Monoclinic Ba4SbAs3O14 from first principles

Ba4SbAs3O14 was built from Sr2Sb2O7 (Imma) by replacing Sr by Ba, then replacing 75% of the Sb by As in an ordered pattern.

Method
r2SCAN: meta-GGA DFT (our DFT code), gave the structure
HSE06: hybrid DFT (our DFT code), at the r2SCAN geometry

Computing times, on virtual CPUs of a shared AMD EPYC server
Method | k-points | One run
r2SCAN (our DFT code) | 4×4×4 | 1.8 min on 1 CPU
r2SCAN+D3(BJ) (our DFT code) | 4×4×4 | 65 s on 1 CPU
HSE06 (our DFT code) | 2×2×2 | 71 s on 1 CPU
DD-RSH-CAM (our DFT code) | 2×2×2 | 1.7 min on 1 CPU
One run is the wall time to compute the 22-atom cell from scratch, at fixed geometry with those k-points, plus any analysis of its bands, orbitals and charges, which differs between methods. One run of DD-RSH-CAM (our DFT code) leaves out the run for its permittivity.

A machine-learned potential finds that this structure, once disturbed, distorts and gains at least 37 meV per atom. Spin-orbit coupling is left out of the properties listed below, though the crystal holds Sb.

Structure
The crystal is monoclinic (C2/m). Its primitive cell in fractional coordinates:
a, b, c = 7.448, 7.42, 7.448 Å; α, β, γ = 119.51°, 93.02°, 117.29°
O 0.6017 0.8575 0.7558
O 0.3983 0.1425 0.2442
O 0.887 0.3096 0.584
O 0.113 0.6904 0.416
O 0.2256 0.3096 0.9226
O 0.7744 0.6904 0.0774
O 0.2066 0.7763 0.8166
O 0.7934 0.2237 0.1834
O 0.4545 0.379 0.6933
O 0.5455 0.621 0.3067
O 0.8143 0.621 0.5755
O 0.1857 0.379 0.4245
O 0.5403 0.2237 0.9303
O 0.4597 0.7763 0.0697
Ba 0.5 0 0.5
Ba 0 0 0
Ba 0 0.5 0
Ba 0 0 0.5
As 0 0.5 0.5
As 0.5 0.5 0
As 0.5 0 0
Sb 0.5 0.5 0.5

Properties
Property | Method and value
Band gap (eV) | r2SCAN gives 1.01, HSE06 gives 2.07
Formation energy (eV/atom) | r2SCAN gives −2.012
Volume per atom (Å³) | r2SCAN gives 13.50

In r2SCAN the gap is indirect; the valence edge is mainly O p. The hybrid DD-RSH-CAM in our DFT code disagrees on the band gap, giving 3.43 eV. Local-orbital PBEsol in the program CP2K disagrees on the band gap, giving 0.20 eV.

Stability
At 0 K, r2SCAN finds it unstable, with imaginary vibration at the zone centre (down to 131i cm⁻¹).